Relaxed structures: Ti3NbRu4

In Ti3NbRu4, every Nb atom was replaced by Zr, Mo or W. Each began in the structure of Ti3NbRu4, and the atoms and the lattice relaxed within its symmetry.

Ti3NbRu4 (Pmmm), relaxed in PBEsol (our DFT code):
{"group": "Pmmm", "cell": {"a": 3.072, "b": 4.344, "c": 8.678}, "sites": [["Nb", "1c", 0, 0, 0.5], ["Ru", "1f", 0.5, 0.5, 0], ["Ru", "1h", 0.5, 0.5, 0.5], ["Ru", "2s", 0.5, 0, 0.2463], ["Ti", "1a", 0, 0, 0], ["Ti", "2r", 0, 0.5, 0.2457]]}

Ti3NbRu4 (Pmmm), relaxed in LDA (VASP):
{"group": "Pmmm", "cell": {"a": 3.053, "b": 4.32, "c": 8.628}, "sites": [["Nb", "1c", 0, 0, 0.5], ["Ru", "1f", 0.5, 0.5, 0], ["Ru", "1h", 0.5, 0.5, 0.5], ["Ru", "2s", 0.5, 0, 0.245], ["Ti", "1a", 0, 0, 0], ["Ti", "2r", 0, 0.5, 0.2454]]}

Ti3NbRu4 (Pmmm), relaxed in optPBE-vdW (VASP):
{"group": "Pmmm", "cell": {"a": 3.111, "b": 4.4, "c": 8.791}, "sites": [["Nb", "1c", 0, 0, 0.5], ["Ru", "1f", 0.5, 0.5, 0], ["Ru", "1h", 0.5, 0.5, 0.5], ["Ru", "2s", 0.5, 0, 0.2462], ["Ti", "1a", 0, 0, 0], ["Ti", "2r", 0, 0.5, 0.2458]]}

Ti3NbRu4 (Pmmm), relaxed in r2SCAN+SOC (our DFT code):
{"group": "Pmmm", "cell": {"a": 3.092, "b": 4.374, "c": 8.733}, "sites": [["Nb", "1c", 0, 0, 0.5], ["Ru", "1f", 0.5, 0.5, 0], ["Ru", "1h", 0.5, 0.5, 0.5], ["Ru", "2s", 0.5, 0, 0.2465], ["Ti", "1a", 0, 0, 0], ["Ti", "2r", 0, 0.5, 0.2457]]}

Ti3NbRu4 (Pmmm), relaxed in HSE06 (our DFT code):
{"group": "Pmmm", "cell": {"a": 3.077, "b": 4.35, "c": 8.712}, "sites": [["Nb", "1c", 0, 0, 0.5], ["Ru", "1f", 0.5, 0.5, 0], ["Ru", "1h", 0.5, 0.5, 0.5], ["Ru", "2s", 0.5, 0, 0.2465], ["Ti", "1a", 0, 0, 0], ["Ti", "2r", 0, 0.5, 0.2459]]}

Ti3ZrRu4 (Pmmm), relaxed in PBEsol (our DFT code):
{"group": "Pmmm", "cell": {"a": 3.095, "b": 4.382, "c": 8.752}, "sites": [["Ru", "1f", 0.5, 0.5, 0], ["Ru", "1h", 0.5, 0.5, 0.5], ["Ru", "2s", 0.5, 0, 0.2404], ["Ti", "1a", 0, 0, 0], ["Ti", "2r", 0, 0.5, 0.243], ["Zr", "1c", 0, 0, 0.5]]}

Ti3ZrRu4 (Pmmm), relaxed in LDA (VASP):
{"group": "Pmmm", "cell": {"a": 3.075, "b": 4.352, "c": 8.691}, "sites": [["Ru", "1f", 0.5, 0.5, 0], ["Ru", "1h", 0.5, 0.5, 0.5], ["Ru", "2s", 0.5, 0, 0.24], ["Ti", "1a", 0, 0, 0], ["Ti", "2r", 0, 0.5, 0.2428], ["Zr", "1c", 0, 0, 0.5]]}

Ti3ZrRu4 (Pmmm), relaxed in optPBE-vdW (VASP):
{"group": "Pmmm", "cell": {"a": 3.138, "b": 4.441, "c": 8.866}, "sites": [["Ru", "1f", 0.5, 0.5, 0], ["Ru", "1h", 0.5, 0.5, 0.5], ["Ru", "2s", 0.5, 0, 0.2402], ["Ti", "1a", 0, 0, 0], ["Ti", "2r", 0, 0.5, 0.243], ["Zr", "1c", 0, 0, 0.5]]}

Ti3ZrRu4 (Pmmm), relaxed in r2SCAN+SOC (our DFT code):
{"group": "Pmmm", "cell": {"a": 3.117, "b": 4.415, "c": 8.815}, "sites": [["Ru", "1f", 0.5, 0.5, 0], ["Ru", "1h", 0.5, 0.5, 0.5], ["Ru", "2s", 0.5, 0, 0.2404], ["Ti", "1a", 0, 0, 0], ["Ti", "2r", 0, 0.5, 0.243], ["Zr", "1c", 0, 0, 0.5]]}

Ti3ZrRu4 (Pmmm), relaxed in HSE06 (our DFT code):
{"group": "Pmmm", "cell": {"a": 3.109, "b": 4.397, "c": 8.771}, "sites": [["Ru", "1f", 0.5, 0.5, 0], ["Ru", "1h", 0.5, 0.5, 0.5], ["Ru", "2s", 0.5, 0, 0.2406], ["Ti", "1a", 0, 0, 0], ["Ti", "2r", 0, 0.5, 0.2434], ["Zr", "1c", 0, 0, 0.5]]}

Ti3MoRu4 (Pmmm), unstable to distortion according to a learned potential, relaxed in PBEsol (our DFT code):
{"group": "Pmmm", "cell": {"a": 3.03, "b": 4.333, "c": 8.669}, "sites": [["Mo", "1c", 0, 0, 0.5], ["Ru", "1f", 0.5, 0.5, 0], ["Ru", "1h", 0.5, 0.5, 0.5], ["Ru", "2s", 0.5, 0, 0.2452], ["Ti", "1a", 0, 0, 0], ["Ti", "2r", 0, 0.5, 0.2511]]}

Ti3MoRu4 (Pmmm), unstable to distortion according to a learned potential, relaxed in r2SCAN+SOC (our DFT code):
{"group": "Pmmm", "cell": {"a": 3.051, "b": 4.356, "c": 8.727}, "sites": [["Mo", "1c", 0, 0, 0.5], ["Ru", "1f", 0.5, 0.5, 0], ["Ru", "1h", 0.5, 0.5, 0.5], ["Ru", "2s", 0.5, 0, 0.2455], ["Ti", "1a", 0, 0, 0], ["Ti", "2r", 0, 0.5, 0.2509]]}

Ti3MoRu4 (Pmmm), unstable to distortion according to a learned potential, relaxed in HSE06 (our DFT code):
{"group": "Pmmm", "cell": {"a": 3.038, "b": 4.334, "c": 8.687}, "sites": [["Mo", "1c", 0, 0, 0.5], ["Ru", "1f", 0.5, 0.5, 0], ["Ru", "1h", 0.5, 0.5, 0.5], ["Ru", "2s", 0.5, 0, 0.2455], ["Ti", "1a", 0, 0, 0], ["Ti", "2r", 0, 0.5, 0.2511]]}

Ti3WRu4 (Pmmm), relaxed in PBEsol (our DFT code):
{"group": "Pmmm", "cell": {"a": 3.028, "b": 4.345, "c": 8.68}, "sites": [["Ru", "1f", 0.5, 0.5, 0], ["Ru", "1h", 0.5, 0.5, 0.5], ["Ru", "2s", 0.5, 0, 0.2464], ["Ti", "1a", 0, 0, 0], ["Ti", "2r", 0, 0.5, 0.2492], ["W", "1c", 0, 0, 0.5]]}

Ti3WRu4 (Pmmm), relaxed in r2SCAN+SOC (our DFT code):
{"group": "Pmmm", "cell": {"a": 3.051, "b": 4.363, "c": 8.73}, "sites": [["Ru", "1f", 0.5, 0.5, 0], ["Ru", "1h", 0.5, 0.5, 0.5], ["Ru", "2s", 0.5, 0, 0.247], ["Ti", "1a", 0, 0, 0], ["Ti", "2r", 0, 0.5, 0.2494], ["W", "1c", 0, 0, 0.5]]}

Ti3WRu4 (Pmmm), relaxed in HSE06 (our DFT code):
{"group": "Pmmm", "cell": {"a": 3.037, "b": 4.345, "c": 8.695}, "sites": [["Ru", "1f", 0.5, 0.5, 0], ["Ru", "1h", 0.5, 0.5, 0.5], ["Ru", "2s", 0.5, 0, 0.2464], ["Ti", "1a", 0, 0, 0], ["Ti", "2r", 0, 0.5, 0.2493], ["W", "1c", 0, 0, 0.5]]}

Ti3ZrRu4 (Pmmm), held on the lattice of Ti3NbRu4, relaxed in r2SCAN (our DFT code):
{"group": "Pmmm", "cell": {"a": 3.091, "b": 4.375, "c": 8.734}, "sites": [["Ru", "1f", 0.5, 0.5, 0], ["Ru", "1h", 0.5, 0.5, 0.5], ["Ru", "2s", 0.5, 0, 0.2405], ["Ti", "1a", 0, 0, 0], ["Ti", "2r", 0, 0.5, 0.2431], ["Zr", "1c", 0, 0, 0.5]]}

Ti3ZrRu4 (Pmmm), held on the lattice of Ti3NbRu4, relaxed in PBEsol (our DFT code):
{"group": "Pmmm", "cell": {"a": 3.072, "b": 4.344, "c": 8.678}, "sites": [["Ru", "1f", 0.5, 0.5, 0], ["Ru", "1h", 0.5, 0.5, 0.5], ["Ru", "2s", 0.5, 0, 0.2405], ["Ti", "1a", 0, 0, 0], ["Ti", "2r", 0, 0.5, 0.2432], ["Zr", "1c", 0, 0, 0.5]]}

Ti3ZrRu4 (Pmmm), held on the lattice of Ti3NbRu4, relaxed in r2SCAN+SOC (our DFT code):
{"group": "Pmmm", "cell": {"a": 3.093, "b": 4.374, "c": 8.733}, "sites": [["Ru", "1f", 0.5, 0.5, 0], ["Ru", "1h", 0.5, 0.5, 0.5], ["Ru", "2s", 0.5, 0, 0.2405], ["Ti", "1a", 0, 0, 0], ["Ti", "2r", 0, 0.5, 0.2432], ["Zr", "1c", 0, 0, 0.5]]}

Ti3ZrRu4 (Pmmm), held on the lattice of Ti3NbRu4, relaxed in HSE06 (our DFT code):
{"group": "Pmmm", "cell": {"a": 3.078, "b": 4.35, "c": 8.711}, "sites": [["Ru", "1f", 0.5, 0.5, 0], ["Ru", "1h", 0.5, 0.5, 0.5], ["Ru", "2s", 0.5, 0, 0.2407], ["Ti", "1a", 0, 0, 0], ["Ti", "2r", 0, 0.5, 0.2436], ["Zr", "1c", 0, 0, 0.5]]}
